Relaxed structures from a DFT study of interstitial As in SiO2 (P3221)

They can include metastable forms and reference structures, such as a clean host or a free molecule. Learned potentials proposed many of the starting structures, and made any amorphous part.

A periodic cell (AsO48Si24, charge -1), relaxed in HSE06:
73
Lattice="-4.9196 -8.521 0 -9.8392 0 0 0 0 -10.8317" pbc="T T T"
Si -3.553 -6.043 -10.774
O -2.174 -1.118 -10.489
Si -1.54 -2.579 -10.418
O -11.892 -5.946 -10.197
O -7.076 -5.895 -10.166
O -4.84 -1.731 -10.185
O -7.324 -2.616 -9.945
O -9.474 -6.877 -9.848
O -9.975 -2.623 -9.634
O -4.489 -6.395 -9.511
O -2.674 -3.255 -9.463
Si -10.842 -6.49 -9.102
Si -6.047 -6.477 -9.06
Si -3.898 -2.301 -9
Si -8.556 -2.436 -8.95
O -6.509 -7.894 -8.456
O -11.387 -7.801 -8.345
O -4.837 -3.329 -8.212
O -8.438 -1.01 -8.207
O -10.593 -5.318 -8.034
O -3.519 -1.122 -7.962
O -8.52 -3.618 -7.854
O -6.12 -5.508 -7.742
Si -7.484 -8.514 -7.348
Si -7.43 -0.099 -7.349
Si -5.183 -4.387 -7.084
Si -9.812 -4.258 -7.127
O -8.393 -7.352 -6.679
O -10.853 -3.123 -6.66
O -13.248 -7.62 -6.479
O -3.851 -5.042 -6.424
O -6.528 -1.007 -6.374
O -1.648 -0.63 -6.185
O -5.934 -3.561 -5.934
O -9.214 -4.969 -5.827
Si -13.269 -6.318 -5.538
Si -1.166 -2.001 -5.513
Si -8.446 -6.322 -5.441
Si -6.071 -2.104 -5.291
O -11.808 -6.12 -4.892
O -6.984 -5.89 -4.937
O -9.58 -1.76 -4.82
O -4.67 -1.613 -4.663
O -4.497 -6.558 -4.363
O -2.214 -2.501 -4.409
O -9.357 -6.942 -4.262
O -7.141 -2.295 -4.113
Si -5.983 -6.393 -3.78
Si -10.785 -6.468 -3.685
Si -3.565 -2.154 -3.608
Si -8.61 -1.966 -3.559
O -6.595 -7.798 -3.339
O -4.08 -3.554 -2.998
O -11.307 -7.693 -2.806
O -10.675 -5.17 -2.761
O -8.521 -0.587 -2.754
O -9.089 -3.138 -2.592
O -5.924 -5.353 -2.545
O -3.317 -1.081 -2.45
Si -7.264 -8.376 -1.962
Si -5.038 -4.185 -1.872
Si -12.432 -8.28 -1.831
Si -10.001 -4.14 -1.737
O -8.32 -7.264 -1.356
O -6.032 -3.054 -1.314
O -13.298 -7.109 -1.155
O -11.208 -3.412 -0.965
O -9.052 -4.874 -0.668
O -6.772 -0.618 -0.7
O -4.142 -4.722 -0.647
As -0.722 -0.166 -0.475
Si -8.447 -6.261 -0.11
Si -6.224 -2.006 -0.108

A periodic cell (AsO48Si24, charge -2, net moment 1 μB), relaxed in HSE06:
73
Lattice="-4.9196 -8.521 0 -9.8392 0 0 0 0 -10.8317" pbc="T T T"
Si -6.187 -1.953 -10.798
O -6.952 -6.093 -10.266
O -11.749 -5.64 -10.17
O -4.773 -1.663 -10.102
O -9.762 -2.816 -9.84
O -7.124 -2.626 -9.673
O -2.29 -2.507 -9.683
O -9.43 -6.701 -9.65
O -4.303 -6.215 -9.577
Si -5.849 -6.58 -9.179
Si -10.876 -6.368 -9.031
Si -3.674 -2.14 -9.023
Si -8.539 -2.502 -8.914
O -11.588 -7.714 -8.485
O -6.359 -7.854 -8.301
O -4.218 -3.434 -8.23
O -8.527 -1.063 -8.133
O -5.994 -5.429 -7.989
O -3.511 -0.922 -7.961
O -10.699 -5.38 -7.78
O -8.612 -3.651 -7.771
Si -12.494 -8.512 -7.411
Si -5.13 -4.317 -7.25
Si -7.423 -8.419 -7.25
Si -9.862 -4.27 -6.986
O -13.41 -7.485 -6.574
O -8.293 -7.24 -6.573
O -10.922 -3.13 -6.562
O -6.183 -3.357 -6.497
O -6.59 -0.747 -6.382
O -4.155 -4.979 -6.129
O -1.678 -0.619 -6.064
O -9.235 -4.946 -5.668
Si -6.129 -2.054 -5.569
Si -3.695 -6.352 -5.429
Si -1.161 -1.994 -5.426
Si -8.631 -6.378 -5.255
O -4.593 -1.863 -5.141
O -9.536 -1.782 -4.818
O -12.131 -6.136 -4.687
O -9.746 -7.14 -4.394
O -7.301 -6.096 -4.398
O -4.786 -6.816 -4.337
O -2.185 -2.456 -4.275
O -7.048 -2.301 -4.277
Si -3.7 -2.125 -3.826
Si -11.078 -6.701 -3.576
Si -8.515 -2.153 -3.618
Si -6.092 -6.551 -3.438
O -4.244 -3.423 -3.054
O -8.908 -3.56 -2.953
O -3.787 -0.759 -3
O -11.643 -7.961 -2.803
O -6.489 -7.926 -2.711
O -10.686 -5.46 -2.632
O -8.582 -0.984 -2.548
O -5.815 -5.372 -2.369
Si -9.837 -4.327 -1.871
Si -2.766 -0.162 -1.893
Si -5.025 -4.076 -1.811
Si -12.749 -8.41 -1.574
O -13.067 -6.807 -1.246
O -10.836 -3.343 -1.153
O -6.054 -3.008 -1.192
O -8.483 -7.56 -1.068
O -2.372 -1.412 -1.043
O -8.831 -5.019 -0.819
O -3.981 -4.461 -0.643
O -6.757 -0.574 -0.533
Si -8.418 -6.343 -0.029
Si -3.371 -5.81 0
Si -11.002 -2.138 -0.022
As -9.879 -0.125 -0.048

A periodic cell (AsO48Si24, charge +2, net moment 1 μB), relaxed in DD-RSH-CAM:
73
Lattice="-4.9196 -8.521 0 -9.8392 0 0 0 0 -10.8317" pbc="T T T"
O -4.733 -1.772 -10.186
O -7.3 -5.72 -10.088
O -9.638 -2.16 -10.07
O -12.156 -5.865 -10.047
O -9.704 -6.68 -9.845
O -4.822 -6.472 -9.81
O -7.079 -2.716 -9.808
O -2.326 -2.607 -9.772
As -9.598 -0.244 -9.762
Si -3.691 -2.169 -9.051
Si -11.041 -6.416 -9.045
Si -6.22 -6.163 -9.028
Si -8.405 -2.569 -9.014
O -11.547 -7.794 -8.409
O -6.614 -7.564 -8.381
O -8.446 -1.062 -8.304
O -4.149 -3.407 -8.191
O -8.827 -3.722 -8.082
O -3.444 -0.92 -8.115
O -10.81 -5.355 -7.885
O -6.025 -5.103 -7.894
Si -7.483 -8.396 -7.315
Si -7.502 -0.026 -7.335
Si -9.928 -4.332 -7.058
Si -4.979 -4.202 -7.098
O -13.482 -7.598 -6.658
O -8.437 -7.403 -6.54
O -10.81 -3.129 -6.537
O -6.654 -0.855 -6.321
O -1.555 -0.619 -6.339
O -4.001 -5.084 -6.219
O -5.83 -3.249 -6.174
O -9.128 -5.011 -5.877
Si -13.467 -6.453 -5.518
Si -1.167 -1.923 -5.508
Si -8.552 -6.389 -5.319
Si -6.108 -1.963 -5.296
O -11.992 -6.389 -4.937
O -9.653 -1.625 -4.729
O -7.134 -6.17 -4.649
O -4.774 -1.482 -4.575
O -2.312 -2.312 -4.487
O -4.641 -6.808 -4.353
O -9.558 -6.975 -4.237
O -7.211 -2.281 -4.21
Si -11.021 -6.66 -3.705
Si -6.009 -6.531 -3.588
Si -8.653 -2.091 -3.583
Si -3.632 -2.096 -3.642
O -4.105 -3.5 -3.061
O -9.148 -3.474 -2.98
O -11.525 -7.895 -2.841
O -6.384 -7.851 -2.771
O -10.973 -5.364 -2.783
O -5.866 -5.333 -2.551
O -3.312 -1.139 -2.401
O -8.588 -1.001 -2.406
Si -10.003 -4.385 -2.015
Si -5.018 -4.147 -1.937
Si -12.516 -8.463 -1.747
Si -2.367 -0.076 -1.714
O -5.971 -3.032 -1.305
O -13.358 -7.26 -1.079
O -10.966 -3.467 -1.12
O -9.033 -5.154 -1.028
O -8.144 -7.603 -0.844
O -4.098 -4.711 -0.748
O -1.374 -0.875 -0.662
O -6.791 -0.673 -0.565
Si -11.109 -2.357 -0.056
Si -6.112 -2.034 -0.084
Si -8.56 -6.299 -0.046
Si -3.651 -6.045 -0.043

A periodic cell (AsO48Si24, charge +1), relaxed in DD-RSH-CAM:
73
Lattice="-4.9196 -8.521 0 -9.8392 0 0 0 0 -10.8317" pbc="T T T"
Si -8.487 -6.331 -10.813
Si -3.479 -5.929 -10.794
Si -11.156 -2.546 -10.822
O -11.917 -5.78 -10.107
O -7.157 -5.805 -10.1
O -4.826 -1.783 -10.088
O -9.816 -2.468 -10.004
O -7.245 -2.623 -9.854
O -2.504 -2.801 -9.83
O -9.557 -6.707 -9.699
O -4.579 -6.299 -9.665
Si -10.944 -6.412 -8.986
Si -6.078 -6.221 -9.016
Si -8.57 -2.429 -9.008
Si -3.746 -2.224 -9.019
O -6.389 -7.718 -8.52
O -11.591 -7.746 -8.414
O -8.479 -1.085 -8.153
O -3.321 -0.963 -8.165
O -4.265 -3.386 -8.084
O -8.762 -3.663 -8.034
O -10.758 -5.345 -7.829
O -6.059 -5.219 -7.804
Si -7.319 -8.443 -7.408
Si -7.599 -0.007 -7.372
Si -9.838 -4.302 -7.053
Si -5.119 -4.197 -7.02
O -8.215 -7.347 -6.691
O -13.497 -7.499 -6.647
O -10.77 -3.168 -6.45
O -6.673 -0.712 -6.283
O -1.508 -0.656 -6.323
O -6.045 -3.225 -6.187
O -4.149 -5.012 -6.065
O -9.047 -5.023 -5.882
Si -13.518 -6.412 -5.477
Si -1.161 -1.949 -5.462
Si -8.496 -6.436 -5.415
Si -6.182 -1.89 -5.338
O -12.049 -6.273 -4.891
O -4.771 -1.525 -4.699
O -7.163 -6.211 -4.585
O -9.694 -1.63 -4.617
O -9.604 -7.113 -4.486
O -2.332 -2.322 -4.459
O -4.665 -6.868 -4.305
O -7.207 -2.128 -4.146
Si -10.953 -6.625 -3.804
Si -3.7 -2.127 -3.689
Si -6.036 -6.605 -3.543
Si -8.643 -2 -3.492
O -4.215 -3.523 -3.117
O -10.678 -5.337 -2.932
O -6.478 -7.951 -2.792
O -11.489 -7.769 -2.832
O -9.012 -3.354 -2.759
O -5.857 -5.428 -2.479
O -3.486 -1.142 -2.446
O -8.605 -0.827 -2.379
Si -9.911 -4.376 -1.951
Si -5.02 -4.194 -1.923
Si -12.413 -8.407 -1.733
Si -2.497 -0.142 -1.726
O -11.052 -3.595 -1.155
O -5.96 -3.127 -1.213
O -13.279 -7.251 -0.943
O -9.002 -5.175 -0.929
O -8.237 -7.649 -0.842
O -3.967 -4.715 -0.824
O -1.545 -1.085 -0.733
O -6.643 -0.673 -0.666
As -5.148 -8.217 -0.027
Si -6.17 -2.063 -0.045

A periodic cell (AsO48Si24, net moment 1 μB), relaxed in DD-RSH-CAM:
73
Lattice="-4.9196 -8.521 0 -9.8392 0 0 0 0 -10.8317" pbc="T T T"
Si -3.542 -6.103 -10.792
O -2.025 -1.181 -10.644
Si -11.327 -2.65 -10.365
O -7.087 -6.017 -10.195
O -4.812 -1.792 -10.151
O -11.966 -5.939 -10.094
O -9.535 -6.798 -9.854
O -7.302 -2.569 -9.933
O -4.593 -6.508 -9.66
O -9.912 -2.518 -9.667
O -2.643 -3.182 -9.417
Si -10.872 -6.455 -9.056
Si -6.062 -6.427 -9.038
Si -8.516 -2.395 -8.936
Si -3.88 -2.269 -8.948
O -6.488 -7.828 -8.427
O -11.357 -7.767 -8.293
O -8.38 -0.993 -8.189
O -4.733 -3.251 -8.071
O -3.456 -1.028 -8.052
O -10.603 -5.259 -8.045
O -8.549 -3.595 -7.888
O -6.074 -5.396 -7.825
Si -7.451 -8.478 -7.341
Si -7.409 -0.067 -7.326
Si -9.809 -4.231 -7.134
Si -5.189 -4.336 -7.038
O -8.337 -7.347 -6.635
O -10.8 -3.094 -6.625
O -13.215 -7.565 -6.496
O -3.935 -5.042 -6.341
O -6.564 -0.978 -6.328
O -1.644 -0.643 -6.214
O -6.029 -3.543 -5.957
O -9.22 -4.98 -5.88
Si -13.302 -6.321 -5.513
Si -1.176 -1.981 -5.506
Si -8.464 -6.297 -5.439
Si -6.143 -2.108 -5.29
O -7.024 -5.837 -4.929
O -11.881 -6.098 -4.824
O -9.65 -1.71 -4.739
O -4.736 -1.682 -4.673
O -2.267 -2.461 -4.453
O -4.562 -6.621 -4.4
O -9.4 -6.883 -4.281
O -7.208 -2.292 -4.126
Si -6.009 -6.344 -3.815
Si -10.823 -6.473 -3.68
Si -3.61 -2.165 -3.656
Si -8.648 -1.981 -3.539
O -6.695 -7.7 -3.361
O -4.065 -3.519 -2.957
O -11.333 -7.732 -2.864
O -10.688 -5.242 -2.689
O -5.867 -5.343 -2.58
O -9.169 -3.162 -2.622
O -3.371 -1.039 -2.554
O -8.514 -0.67 -2.647
Si -7.423 -8.31 -2.084
Si -4.995 -4.207 -1.866
Si -12.367 -8.339 -1.831
Si -9.988 -4.189 -1.735
O -8.374 -7.284 -1.309
O -5.976 -3.132 -1.232
O -13.197 -7.195 -1.106
O -11.132 -3.471 -0.886
O -6.662 -0.681 -0.757
O -8.988 -4.88 -0.707
O -4.087 -4.807 -0.701
As -0.774 -0.273 -0.689
Si -8.486 -6.257 -0.093
Si -6.176 -2.042 -0.092

A periodic cell (AsO48Si24, charge -1), relaxed in DD-RSH-CAM:
73
Lattice="-4.9196 -8.521 0 -9.8392 0 0 0 0 -10.8317" pbc="T T T"
Si -3.586 -6.096 -10.775
O -2.143 -1.152 -10.537
Si -1.532 -2.594 -10.393
O -11.976 -5.981 -10.128
O -7.152 -5.945 -10.124
O -4.895 -1.771 -10.118
O -7.394 -2.566 -9.981
O -9.557 -6.861 -9.913
O -4.579 -6.373 -9.562
O -10.011 -2.559 -9.557
O -2.699 -3.24 -9.494
Si -10.868 -6.476 -9.101
Si -6.09 -6.442 -9.041
Si -3.895 -2.3 -8.987
Si -8.573 -2.382 -8.943
O -6.507 -7.843 -8.416
O -11.356 -7.755 -8.279
O -8.379 -0.977 -8.211
O -10.554 -5.269 -8.117
O -4.763 -3.303 -8.126
O -3.459 -1.105 -8.023
O -8.535 -3.552 -7.858
O -6.121 -5.44 -7.776
Si -7.378 -0.107 -7.331
Si -2.528 -0.017 -7.347
Si -9.793 -4.255 -7.166
Si -5.155 -4.394 -7.074
O -8.344 -7.437 -6.607
O -10.816 -3.171 -6.608
O -3.862 -5.128 -6.47
O -13.15 -7.661 -6.408
O -6.508 -1.079 -6.413
O -1.607 -0.7 -6.243
O -9.201 -5.044 -5.939
O -5.872 -3.597 -5.904
Si -13.275 -6.341 -5.53
Si -1.179 -2.037 -5.508
Si -8.47 -6.354 -5.446
Si -6.09 -2.145 -5.304
O -7.051 -5.884 -4.91
O -11.878 -6.076 -4.812
O -9.656 -1.786 -4.735
O -4.742 -1.63 -4.627
O -2.297 -2.48 -4.474
O -4.564 -6.554 -4.439
O -9.429 -6.901 -4.293
O -7.207 -2.33 -4.193
Si -6.004 -6.347 -3.804
Si -10.808 -6.402 -3.664
Si -3.594 -2.119 -3.624
Si -8.614 -1.961 -3.551
O -6.593 -7.72 -3.309
O -4.066 -3.474 -2.935
O -10.616 -5.095 -2.793
O -8.421 -0.58 -2.799
O -11.31 -7.575 -2.735
O -5.876 -5.292 -2.615
O -9.062 -3.087 -2.538
O -3.301 -1.014 -2.537
Si -7.27 -8.346 -1.989
Si -5.004 -4.185 -1.869
Si -12.391 -8.29 -1.826
Si -9.953 -4.12 -1.728
O -8.31 -7.281 -1.335
O -5.992 -3.121 -1.228
O -13.276 -7.203 -1.084
O -11.126 -3.446 -0.894
O -6.707 -0.677 -0.775
O -9.016 -4.904 -0.712
O -4.102 -4.806 -0.717
As -0.738 -0.218 -0.534
Si -8.479 -6.282 -0.116
Si -6.234 -2.032 -0.096

A periodic cell (AsO48Si24, charge -2, net moment 1 μB), relaxed in DD-RSH-CAM:
73
Lattice="-4.9196 -8.521 0 -9.8392 0 0 0 0 -10.8317" pbc="T T T"
Si -3.403 -5.863 -10.83
Si -6.213 -1.992 -10.796
O -7.023 -6.097 -10.207
O -11.832 -5.671 -10.109
O -4.846 -1.71 -10.043
O -2.377 -2.519 -9.781
O -9.502 -6.724 -9.717
O -9.861 -2.785 -9.725
O -7.226 -2.593 -9.732
O -4.392 -6.222 -9.629
Si -5.902 -6.495 -9.141
Si -10.886 -6.351 -9.028
Si -3.686 -2.133 -9.036
Si -8.585 -2.439 -8.911
O -11.579 -7.655 -8.41
O -6.347 -7.751 -8.248
O -4.182 -3.386 -8.173
O -8.509 -1.002 -8.168
O -5.984 -5.32 -8.023
O -3.441 -0.896 -8.041
O -10.596 -5.336 -7.846
O -8.594 -3.542 -7.742
Si -12.476 -8.51 -7.403
Si -7.384 -8.435 -7.265
Si -5.083 -4.295 -7.237
Si -9.792 -4.263 -7.002
O -13.355 -7.535 -6.502
O -8.258 -7.334 -6.511
O -10.867 -3.207 -6.483
O -6.098 -3.386 -6.424
O -6.597 -0.821 -6.444
O -4.12 -5.049 -6.197
O -1.64 -0.708 -6.158
O -9.12 -4.988 -5.761
Si -6.163 -2.066 -5.56
Si -3.706 -6.376 -5.424
Si -1.192 -2.037 -5.423
Si -8.616 -6.407 -5.268
O -4.69 -1.794 -5.048
O -9.642 -1.784 -4.714
O -12.202 -6.141 -4.615
O -9.799 -7.067 -4.45
O -4.849 -6.794 -4.398
O -7.344 -6.143 -4.356
O -2.286 -2.45 -4.35
O -7.153 -2.312 -4.349
Si -3.736 -2.068 -3.807
Si -11.074 -6.645 -3.582
Si -8.55 -2.126 -3.602
Si -6.099 -6.54 -3.448
O -4.269 -3.323 -2.994
O -3.712 -0.697 -3.023
O -8.909 -3.49 -2.872
O -11.545 -7.899 -2.767
O -6.456 -7.883 -2.685
O -10.673 -5.397 -2.683
O -8.488 -0.91 -2.609
O -5.781 -5.34 -2.441
Si -9.822 -4.332 -1.856
Si -2.698 -0.167 -1.896
Si -5.012 -4.084 -1.815
Si -12.64 -8.411 -1.614
O -13.026 -6.883 -1.193
O -10.794 -3.408 -1.069
O -6.033 -3.082 -1.124
O -2.308 -1.465 -1.143
O -8.405 -7.625 -1.014
O -8.843 -5.108 -0.866
O -3.97 -4.551 -0.706
O -6.712 -0.633 -0.597
As -9.893 -0.187 -0.065
Si -8.439 -6.388 -0.032
Si -11.019 -2.163 -0.025

A periodic cell (AsO48Si24, charge +2, atomic moments summing to 0.6 μB), relaxed in r2SCAN:
73
Lattice="-4.9196 -8.521 0 -9.8392 0 0 0 0 -10.8317" pbc="T T T"
O -4.642 -1.755 -10.267
O -7.209 -5.665 -10.166
O -9.561 -2.22 -10.16
O -12.06 -5.84 -10.118
O -4.754 -6.493 -9.751
As -9.573 -0.211 -9.773
O -9.599 -6.669 -9.731
O -6.984 -2.728 -9.747
O -2.248 -2.621 -9.688
Si -3.684 -2.21 -9.053
Si -11.019 -6.431 -9.025
Si -6.22 -6.187 -9.024
Si -8.383 -2.616 -9.027
O -11.578 -7.845 -8.467
O -6.687 -7.636 -8.481
O -4.212 -3.503 -8.28
O -8.466 -1.136 -8.222
O -8.822 -3.836 -8.145
O -3.534 -0.985 -8.032
O -10.899 -5.388 -7.806
O -6.081 -5.206 -7.788
Si -7.554 -8.391 -7.317
Si -7.531 -0.024 -7.32
Si -9.96 -4.318 -7.058
Si -5.023 -4.209 -7.086
O -13.547 -7.542 -6.712
O -8.51 -7.321 -6.601
O -10.818 -3.034 -6.627
O -1.609 -0.527 -6.267
O -5.9 -3.187 -6.235
O -6.652 -0.735 -6.216
O -3.997 -5.002 -6.143
O -9.168 -4.931 -5.805
Si -13.438 -6.425 -5.516
Si -1.131 -1.87 -5.51
Si -8.532 -6.336 -5.319
Si -6.076 -1.919 -5.271
O -11.908 -6.41 -5.012
O -9.546 -1.575 -4.812
O -7.046 -6.134 -4.74
O -4.667 -1.467 -4.631
O -2.194 -2.352 -4.402
O -4.553 -6.815 -4.279
O -9.468 -6.963 -4.158
O -7.126 -2.29 -4.117
Si -10.996 -6.705 -3.714
Si -5.993 -6.567 -3.598
Si -3.588 -2.152 -3.632
Si -8.635 -2.115 -3.588
O -4.155 -3.585 -3.149
O -9.206 -3.528 -3.066
O -11.538 -7.992 -2.908
O -6.435 -7.942 -2.869
O -11.057 -5.428 -2.732
O -5.929 -5.411 -2.47
O -8.65 -1.053 -2.353
O -3.351 -1.235 -2.312
Si -10.088 -4.368 -2.029
Si -5.059 -4.166 -1.947
Si -12.541 -8.482 -1.755
Si -2.408 -0.082 -1.716
O -6.015 -3.008 -1.349
O -11.094 -3.382 -1.222
O -13.393 -7.237 -1.125
O -8.201 -7.536 -0.915
O -9.113 -5.045 -0.946
O -4.098 -4.659 -0.725
O -1.382 -0.8 -0.602
O -6.792 -0.63 -0.524
Si -3.613 -6.018 -0.052
Si -6.084 -2.015 -0.088
Si -8.55 -6.238 -0.042
Si -11.089 -2.337 -0.05

A periodic cell (AsO48Si24, atomic moments summing to 0.5 μB), relaxed in r2SCAN:
73
Lattice="-4.9196 -8.521 0 -9.8392 0 0 0 0 -10.8317" pbc="T T T"
Si -3.513 -6.047 -10.792
O -2.068 -1.13 -10.596
Si -11.338 -2.625 -10.395
O -7.005 -5.979 -10.238
O -11.874 -5.919 -10.172
O -4.75 -1.75 -10.222
O -7.229 -2.594 -9.891
O -9.445 -6.816 -9.779
O -9.873 -2.543 -9.758
O -4.505 -6.5 -9.592
O -2.612 -3.212 -9.393
Si -10.85 -6.492 -9.057
Si -6.027 -6.45 -9.029
Si -3.884 -2.287 -8.969
Si -8.504 -2.449 -8.94
O -6.489 -7.885 -8.471
O -11.399 -7.846 -8.383
O -4.812 -3.307 -8.181
O -8.443 -1.058 -8.125
O -3.517 -1.065 -7.987
O -10.671 -5.34 -7.949
O -8.56 -3.704 -7.931
O -6.112 -5.462 -7.756
Si -7.484 -8.467 -7.344
Si -7.465 -0.057 -7.332
Si -9.844 -4.25 -7.11
Si -5.242 -4.319 -7.035
O -8.374 -7.275 -6.693
O -10.834 -3.051 -6.683
O -13.302 -7.49 -6.585
O -3.951 -4.938 -6.275
O -6.576 -0.856 -6.251
O -1.671 -0.579 -6.159
O -6.121 -3.468 -6.003
O -9.227 -4.909 -5.786
Si -13.295 -6.279 -5.525
Si -1.14 -1.948 -5.511
Si -8.443 -6.268 -5.429
Si -6.113 -2.042 -5.269
O -11.815 -6.101 -4.904
O -6.963 -5.839 -4.941
O -9.543 -1.689 -4.828
O -4.634 -1.672 -4.74
O -2.155 -2.485 -4.378
O -9.343 -6.924 -4.251
O -4.488 -6.632 -4.332
O -7.115 -2.244 -4.025
Si -5.982 -6.397 -3.789
Si -10.813 -6.533 -3.702
Si -3.565 -2.205 -3.65
Si -8.627 -2.001 -3.542
O -6.681 -7.792 -3.394
O -11.372 -7.842 -2.958
O -4.083 -3.599 -3.024
O -9.183 -3.252 -2.715
O -10.755 -5.335 -2.635
O -8.616 -0.71 -2.575
O -5.911 -5.408 -2.505
O -3.383 -1.101 -2.482
Si -7.407 -8.344 -2.054
Si -5.034 -4.202 -1.866
Si -12.42 -8.327 -1.844
Si -10.031 -4.212 -1.75
O -8.389 -7.267 -1.333
O -6.023 -3.058 -1.315
O -13.237 -7.102 -1.186
O -11.201 -3.417 -0.967
O -9.018 -4.845 -0.663
O -6.711 -0.597 -0.69
O -4.122 -4.716 -0.634
As -0.746 -0.207 -0.622
Si -8.452 -6.239 -0.086
Si -6.166 -1.997 -0.106

A periodic cell (AsO48Si24, charge -3), relaxed in r2SCAN:
73
Lattice="-4.9196 -8.521 0 -9.8392 0 0 0 0 -10.8317" pbc="T T T"
Si -3.658 -6.331 -10.807
O -6.995 -6.112 -10.256
O -4.657 -1.791 -10.31
O -12.006 -6.062 -10.237
O -9.532 -1.688 -10.166
O -9.518 -6.7 -9.701
O -2.172 -2.413 -9.724
O -4.568 -6.876 -9.566
O -7.072 -2.341 -9.509
Si -10.99 -6.485 -9.062
Si -3.66 -2.22 -9.124
Si -6.05 -6.537 -9.038
Si -8.556 -2.134 -8.954
O -4.152 -3.603 -8.478
O -6.704 -7.854 -8.402
O -11.494 -7.83 -8.343
O -9.117 -3.496 -8.302
O -10.959 -5.285 -7.988
O -6.057 -5.338 -7.965
O -3.633 -1.091 -7.961
O -8.54 -0.994 -7.836
Si -7.629 -8.49 -7.251
Si -5.075 -4.237 -7.305
Si -12.49 -8.39 -7.166
Si -10.078 -4.196 -7.208
O -6.015 -3.096 -6.666
O -8.583 -7.397 -6.554
O -13.488 -7.291 -6.613
O -11.071 -3.128 -6.526
O -4.107 -4.885 -6.24
O -1.671 -0.59 -6.208
O -9.136 -4.879 -6.101
O -6.597 -0.614 -6.109
Si -6.044 -1.99 -5.47
Si -8.646 -6.25 -5.388
Si -1.222 -1.921 -5.422
Si -3.591 -6.154 -5.318
O -11.797 -6.433 -5.138
O -9.538 -1.786 -4.902
O -4.566 -1.821 -4.874
O -7.148 -5.999 -4.847
O -4.78 -6.951 -4.452
O -7.133 -2.505 -4.392
O -9.589 -6.639 -4.174
O -2.165 -2.137 -4.19
Si -6.139 -6.557 -3.696
Si -8.558 -2.258 -3.712
Si -11.146 -6.339 -3.57
Si -3.714 -2.437 -3.539
As -3.211 -4.763 -3.293
O -6.705 -7.933 -3.073
O -9.062 -3.621 -3.001
O -11.597 -7.814 -2.946
O -5.1 -2.962 -2.712
O -8.537 -1.117 -2.572
O -6.141 -5.503 -2.471
O -3.54 -1.216 -2.392
O -10.512 -5.656 -2.146
Si -7.561 -0.041 -1.857
Si -2.64 -0.034 -1.864
Si -5.146 -4.346 -1.825
Si -9.833 -4.286 -1.735
O -8.441 -7.393 -1.155
O -13.432 -7.513 -1.071
O -10.811 -3.148 -1.113
O -6.251 -3.565 -0.762
O -6.657 -0.843 -0.785
O -1.602 -0.594 -0.729
O -4.306 -4.977 -0.496
O -8.842 -4.747 -0.531
Si -8.471 -6.24 -0.034
Si -6.154 -2.172 -0.011
Si -10.957 -1.959 -0.038

A periodic cell (AsO48Si24, charge +2, atomic moments summing to 0.6 μB), relaxed in r2SCAN:
73
Lattice="-4.9196 -8.521 0 -9.8392 0 0 0 0 -10.8317" pbc="T T T"
Si -13.491 -6.375 -10.817
Si -1.166 -1.924 -10.829
O -11.987 -6.156 -10.281
O -4.657 -1.801 -10.328
O -6.966 -6.014 -10.178
O -9.589 -1.597 -10.116
O -9.426 -6.82 -9.878
O -2.185 -2.451 -9.688
O -4.571 -6.913 -9.582
O -7.107 -2.299 -9.547
Si -10.858 -6.552 -9.216
Si -3.691 -2.308 -9.145
Si -6.045 -6.6 -9.002
Si -8.58 -2.058 -8.96
O -11.246 -7.947 -8.479
O -4.212 -3.705 -8.529
O -6.684 -7.976 -8.372
O -9.094 -3.368 -8.202
O -10.787 -5.423 -8.07
O -3.718 -1.221 -7.925
O -5.932 -5.544 -7.772
O -8.483 -0.818 -7.823
Si -12.138 -8.435 -7.276
Si -10.009 -4.286 -7.254
Si -5.077 -4.26 -7.291
Si -2.798 -0.092 -7.292
O -6.038 -3.141 -6.653
O -12.965 -7.157 -6.565
O -8.549 -7.485 -6.53
O -11.156 -3.377 -6.549
As -4.929 -8.206 -6.209
O -9.079 -4.934 -6.105
O -4.045 -4.712 -6.101
O -1.789 -0.835 -6.139
O -6.47 -0.634 -6.08
Si -8.589 -6.299 -5.417
Si -13.253 -5.984 -5.405
Si -1.329 -2.279 -5.391
Si -6.073 -2.071 -5.444
O -9.668 -1.968 -4.876
O -7.096 -6.084 -4.829
O -4.642 -1.873 -4.754
O -4.636 -6.797 -4.578
O -11.971 -5.731 -4.53
O -7.157 -2.533 -4.352
O -9.578 -6.753 -4.231
O -2.249 -2.605 -4.148
Si -6.063 -6.537 -3.686
Si -8.603 -2.338 -3.682
Si -10.964 -6.474 -3.465
Si -3.692 -2.251 -3.509
O -6.445 -7.987 -3.105
O -11.633 -7.867 -3.029
O -9.079 -3.709 -3
O -4.183 -3.565 -2.75
O -8.576 -1.136 -2.609
O -5.893 -5.458 -2.537
O -3.572 -1.003 -2.504
O -10.819 -5.484 -2.211
Si -7.453 -8.456 -1.899
Si -7.635 -0.037 -1.888
Si -5.131 -4.308 -1.687
Si -9.923 -4.232 -1.721
O -8.249 -7.157 -1.376
O -13.502 -7.45 -1.195
O -10.849 -3.056 -1.134
O -6.198 -3.286 -1.039
O -6.683 -0.707 -0.777
O -1.693 -0.561 -0.676
O -8.91 -4.732 -0.564
O -4.23 -4.975 -0.534
Si -8.382 -6.182 -0.098
Si -6.169 -2.026 -0.017
